Relaxed structures: SrMgSn

Films of SrMgSn with (001) faces were cut to different thicknesses. Each has the bulk's composition, and bare surfaces. The in-plane lattice was held at the bulk's, and all atoms relaxed.

The (001) surface of SrMgSn (Pnma), 4.4 Å film, relaxed in r2SCAN (VASP):
6
Lattice="8.2038 0 0 0 4.8983 0 0 0 16.3337" pbc="T T F"
Sr 8.037 1.225 6.555
Sn 6.057 3.674 7.405
Mg 3.217 3.674 7.957
Mg 4.987 1.225 8.377
Sn 2.147 1.225 8.929
Sr 0.167 3.674 9.779

The (001) surface of SrMgSn (Pnma), 4.4 Å film, relaxed in PBEsol (GPAW):
6
Lattice="8.099 0 0 0 4.8714 0 0 0 16.3337" pbc="T T F"
Sr 7.981 1.218 6.58
Sn 5.984 3.654 7.347
Mg 3.146 3.654 7.937
Mg 4.953 1.218 8.396
Sn 2.115 1.218 8.987
Sr 0.118 3.654 9.754

The (001) surface of SrMgSn (Pnma), 8.7 Å film, relaxed in r2SCAN (VASP):
12
Lattice="8.2038 0 0 0 4.8983 0 0 0 20.6997" pbc="T T F"
Sr 8.043 1.225 6.493
Sn 5.985 3.674 7.239
Mg 3.177 3.674 7.618
Mg 5.213 1.225 8.602
Sn 2.227 1.225 8.947
Sr 8.17 3.674 9.766
Sr 4.068 3.674 10.934
Sn 6.329 1.225 11.753
Mg 1.111 1.225 12.097
Mg 7.279 3.674 13.082
Sn 1.883 3.674 13.461
Sr 3.941 1.225 14.207

The (001) surface of SrMgSn (Pnma), 8.7 Å film, relaxed in PBEsol (GPAW):
12
Lattice="8.099 0 0 0 4.8714 0 0 0 20.6997" pbc="T T F"
Sr 7.966 1.218 6.543
Sn 5.909 3.654 7.245
Mg 3.105 3.654 7.637
Mg 5.176 1.218 8.659
Sn 2.191 1.218 9.004
Sr 8.048 3.654 9.767
Sr 3.999 3.654 10.933
Sn 6.241 1.218 11.696
Mg 1.126 1.218 12.04
Mg 7.155 3.654 13.063
Sn 1.86 3.654 13.454
Sr 3.916 1.218 14.157

The (001) surface of SrMgSn (Pnma), 13.1 Å film, relaxed in r2SCAN (VASP):
18
Lattice="8.2038 0 0 0 4.8983 0 0 0 25.0657" pbc="T T F"
Sr 8.061 1.225 6.452
Sn 5.998 3.674 7.179
Mg 3.204 3.674 7.593
Mg 5.255 1.225 8.581
Sn 2.251 1.225 8.93
Sr 8.126 3.674 9.759
Sr 4.065 3.674 10.882
Sn 6.379 1.225 11.625
Mg 1.18 1.225 11.917
Mg 7.024 3.674 13.149
Sn 1.825 3.674 13.441
Sr 4.139 1.225 14.183
Sr 0.078 1.225 15.307
Sn 5.953 3.674 16.136
Mg 2.949 3.674 16.484
Mg 5 1.225 17.473
Sn 2.205 1.225 17.887
Sr 0.143 3.674 18.613

The (001) surface of SrMgSn (Pnma), 13.1 Å film, relaxed in PBEsol (GPAW):
18
Lattice="8.099 0 0 0 4.8714 0 0 0 25.0657" pbc="T T F"
Sr 7.992 1.218 6.52
Sn 5.938 3.654 7.211
Mg 3.142 3.654 7.625
Mg 5.218 1.218 8.641
Sn 2.219 1.218 8.991
Sr 8.023 3.654 9.784
Sr 4.009 3.654 10.899
Sn 6.29 1.218 11.612
Mg 1.187 1.218 11.918
Mg 6.912 3.654 13.148
Sn 1.809 3.654 13.453
Sr 4.09 1.218 14.167
Sr 0.076 1.218 15.282
Sn 5.88 3.654 16.075
Mg 2.881 3.654 16.424
Mg 4.957 1.218 17.441
Sn 2.161 1.218 17.855
Sr 0.107 3.654 18.545

The (001) surface of SrMgSn (Pnma), 17.5 Å film, relaxed in r2SCAN (VASP):
24
Lattice="8.2038 0 0 0 4.8983 0 0 0 29.4317" pbc="T T F"
Sr 8.053 1.225 6.427
Sn 5.985 3.674 7.148
Mg 3.194 3.674 7.573
Mg 5.252 1.225 8.562
Sn 2.246 1.225 8.915
Sr 8.108 3.674 9.732
Sr 4.058 3.674 10.86
Sn 6.376 1.225 11.584
Mg 1.177 1.225 11.884
Mg 6.994 3.674 13.115
Sn 1.807 3.674 13.414
Sr 4.177 1.225 14.191
Sr 0.075 1.225 15.241
Sn 5.909 3.674 16.018
Mg 2.892 3.674 16.317
Mg 5.279 1.225 17.548
Sn 2.274 1.225 17.848
Sr 8.159 3.674 18.572
Sr 4.006 3.674 19.699
Sn 6.348 1.225 20.516
Mg 1.15 1.225 20.87
Mg 7.296 3.674 21.859
Sn 1.883 3.674 22.284
Sr 3.951 1.225 23.004

The (001) surface of SrMgSn (Pnma), 17.5 Å film, relaxed in PBEsol (GPAW):
24
Lattice="8.099 0 0 0 4.8714 0 0 0 29.4317" pbc="T T F"
Sr 7.986 1.218 6.528
Sn 5.923 3.654 7.215
Mg 3.128 3.654 7.628
Mg 5.218 1.218 8.653
Sn 2.22 1.218 9.005
Sr 8.003 3.654 9.799
Sr 3.996 3.654 10.896
Sn 6.284 1.218 11.612
Mg 1.19 1.218 11.909
Mg 6.862 3.654 13.137
Sn 1.776 3.654 13.435
Sr 4.108 1.218 14.21
Sr 0.059 1.218 15.221
Sn 5.826 3.654 15.997
Mg 2.812 3.654 16.294
Mg 5.239 1.218 17.523
Sn 2.234 1.218 17.819
Sr 8.046 3.654 18.535
Sr 3.953 3.654 19.633
Sn 6.269 1.218 20.427
Mg 1.169 1.218 20.779
Mg 7.178 3.654 21.804
Sn 1.873 3.654 22.217
Sr 3.936 1.218 22.903
